Computed properties of GaTaO4 (Imm2)

GaTaO4 was modelled from GaTaO4 (Cmmm) by rearranging the Ga and Ta atoms into a pattern of space group Imm2.

HSE06: hybrid DFT, gave the structure
r2SCAN: meta-GGA DFT, relaxed for itself
RS-DDH+SOC: dielectric-dependent hybrid DFT, at the HSE06 geometry

Computing times, on virtual CPUs of a shared AMD EPYC server
Method | k-points | One run
HSE06 | 4×4×4 | 2.1 min on 4 CPUs
r2SCAN | 4×4×4 | 87 s on 1 CPU
r2SCAN+D3(BJ) | 4×4×4 | 67 s on 1 CPU
RS-DDH+SOC | 2×2×2 | 4.3 min on 4 CPUs
One run is the wall time to compute the 24-atom cell from scratch, at fixed geometry with those k-points, plus any analysis of its bands, orbitals and charges, which differs between methods. One run of RS-DDH+SOC leaves out the run for its permittivity.

RS-DDH is a range-separated dielectric-dependent hybrid on PBE, with a quarter of exact exchange within the Thomas-Fermi range and a share 1/ε∞ beyond it. By the cell's electronic permittivity in r2SCAN, 1/ε∞ is 21.1%.

Property | Method and value
Band gap (eV) | HSE06 gives 4.03, r2SCAN gives 2.82, RS-DDH+SOC gives 4.45
Formation energy (eV/atom) | HSE06 gives −2.471, r2SCAN gives −2.623
Volume per atom (Å³) | HSE06 gives 10.90, r2SCAN gives 10.90
Harmonic-mean electron mass (m_e) | r2SCAN gives 0.959

In HSE06 the gap is direct in this ordered cell.

A sample of this composition has been made, with a cell that fits P2/c (Wei et al., 2022).

At 0 K, PBEsol in a DFT program finds no imaginary vibration at the zone centre. In HSE06 another ordering, of space group Cmmm, lies 34 meV/atom lower.

Orthorhombic, Imm2 (No. 44), with a = 6.557 Å, b = 6.581 Å, c = 12.123 Å
O 4c (0.199, 0, 0.8746), 4c (0.202, 0, 0.1240), 4c (0.197, 0, 0.3732), 4c (0.194, 0, 0.6248), 4d (0, 0.297, 0.4975), 4d (0, 0.301, 0.7521), 4d (0, 0.308, 0.9988), 4d (0, 0.303, 0.2484)
Ga 2a (0, 0, 0.0112), 2a (0, 0, 0.2373), 2b (0, 1/2, 0.3812), 2b (1/2, 0, 0.1174)
Ta 2a (0, 0, 0.4940), 2a (0, 0, 0.7637), 2b (1/2, 0, 0.3740), 2b (0, 1/2, 0.1347)